Relaxed structures: HgSe

Films of HgSe with (100) faces were cut to different thicknesses. Each has the bulk's composition, and bare surfaces. The in-plane lattice was held at the bulk's, and all atoms relaxed.

HgSe (Pmn21), relaxed in HSE06 (VASP):
{"group": "Pmn2_1", "cell": {"a": 11.881, "b": 4.21, "c": 6.665}, "sites": [["Hg", "2a", 0, 0.0595, 0.9994], ["Hg", "4b", 0.1759, 0.7403, 0.4124], ["Se", "2a", 0, 0.3943, 0.3362], ["Se", "4b", 0.1803, 0.8234, 0.8304]]}

HgSe (Pmn21), relaxed in r2SCAN (VASP):
{"group": "Pmn2_1", "cell": {"a": 11.887, "b": 4.207, "c": 6.626}, "sites": [["Hg", "2a", 0, 0.0839, 0.0024], ["Hg", "4b", 0.1749, 0.7529, 0.4033], ["Se", "2a", 0, 0.392, 0.3494], ["Se", "4b", 0.1769, 0.8211, 0.8315]]}

The (100) surface of HgSe (Pmn21), 3.9 Å film, relaxed in HSE06 (VASP):
4
Lattice="4.2113 0 0 0 6.6655 0 0 0 14.7592" pbc="T T F"
Se 3.158 4.832 6.174
Hg 1.053 3.596 7.11
Hg 3.158 0.263 7.649
Se 1.053 1.499 8.586

The (100) surface of HgSe (Pmn21), 3.9 Å film, relaxed in PBEsol (VASP):
4
Lattice="4.137 0 0 0 6.5584 0 0 0 14.7592" pbc="T T F"
Se 3.103 4.767 6.115
Hg 1.034 3.525 7.108
Hg 3.103 0.246 7.651
Se 1.034 1.488 8.644

The (100) surface of HgSe (Pmn21), 3.9 Å film, relaxed in r2SCAN (VASP):
4
Lattice="4.207 0 0 0 6.6263 0 0 0 14.7592" pbc="T T F"
Se 3.155 4.807 6.136
Hg 1.052 3.571 7.113
Hg 3.155 0.258 7.647
Se 1.052 1.494 8.624

The (100) surface of HgSe (Pmn21), 9.8 Å film, relaxed in HSE06 (VASP):
10
Lattice="4.2113 0 0 0 6.6655 0 0 0 20.6658" pbc="T T F"
Se 2.981 5.006 5.938
Hg 0.875 6.344 6.667
Hg 2.981 3.434 8.049
Se 0.875 1.743 8.25
Se 2.981 4.993 10.333
Hg 0.875 6.664 10.333
Se 0.875 1.743 12.416
Hg 2.981 3.434 12.617
Hg 0.875 6.344 13.998
Se 2.981 5.006 14.728

The (100) surface of HgSe (Pmn21), 9.8 Å film, relaxed in PBEsol (VASP):
10
Lattice="4.137 0 0 0 6.5584 0 0 0 20.6658" pbc="T T F"
Se 2.927 4.902 5.89
Hg 0.859 6.249 6.683
Hg 2.929 3.411 8.034
Se 0.86 1.717 8.271
Se 2.928 4.878 10.333
Hg 0.859 6.554 10.333
Se 0.86 1.717 12.395
Hg 2.929 3.411 12.632
Hg 0.859 6.249 13.983
Se 2.927 4.902 14.775

The (100) surface of HgSe (Pmn21), 9.8 Å film, relaxed in r2SCAN (VASP):
10
Lattice="4.207 0 0 0 6.6263 0 0 0 20.6658" pbc="T T F"
Se 2.978 4.972 5.89
Hg 0.874 6.306 6.673
Hg 2.976 3.431 8.019
Se 0.873 1.738 8.257
Se 2.979 4.943 10.333
Hg 0.876 6.611 10.333
Se 0.873 1.738 12.409
Hg 2.976 3.431 12.647
Hg 0.874 6.306 13.993
Se 2.978 4.972 14.776

The (100) surface of HgSe (Pmn21), 15.8 Å film, relaxed in HSE06 (VASP):
16
Lattice="4.2113 0 0 0 6.6655 0 0 0 26.5725" pbc="T T F"
Se 3.129 4.553 5.284
Hg 1.023 3.341 6.246
Hg 3.13 6.563 6.874
Se 1.024 1.233 7.719
Se 3.143 5.295 9.909
Hg 1.036 6.657 10.721
Hg 3.146 3.345 11.593
Se 1.041 1.96 12.38
Se 3.17 5.293 14.193
Hg 1.065 0.013 14.979
Hg 3.175 3.325 15.851
Se 1.069 1.962 16.663
Se 3.187 4.566 18.853
Hg 1.081 3.23 19.698
Hg 3.188 0.009 20.326
Se 1.082 1.22 21.288

The (100) surface of HgSe (Pmn21), 15.8 Å film, relaxed in PBEsol (VASP):
16
Lattice="4.137 0 0 0 6.5584 0 0 0 26.5725" pbc="T T F"
Se 3.075 4.512 5.407
Hg 1.006 3.307 6.437
Hg 3.078 6.435 7.086
Se 1.009 1.249 7.962
Se 3.094 5.153 9.91
Hg 1.025 0 10.744
Hg 3.092 3.328 11.728
Se 1.025 1.876 12.493
Se 3.112 5.155 14.08
Hg 1.045 0.049 14.845
Hg 3.112 3.279 15.829
Se 1.043 1.874 16.663
Se 3.128 4.529 18.611
Hg 1.059 3.156 19.487
Hg 3.131 0.028 20.136
Se 1.062 1.233 21.165

The (100) surface of HgSe (Pmn21), 15.8 Å film, relaxed in r2SCAN (VASP):
16
Lattice="4.207 0 0 0 6.6263 0 0 0 26.5725" pbc="T T F"
Se 3.146 4.805 5.545
Hg 1.042 3.62 6.585
Hg 3.146 0.199 7.133
Se 1.042 1.505 8.072
Se 3.147 4.985 9.882
Hg 1.043 6.313 10.807
Hg 3.146 3.029 11.57
Se 1.043 1.673 12.454
Se 3.164 4.986 14.118
Hg 1.061 6.342 15.003
Hg 3.164 3 15.765
Se 1.061 1.672 16.69
Se 3.165 4.818 18.501
Hg 1.061 3.512 19.439
Hg 3.165 0.306 19.987
Se 1.061 1.492 21.027
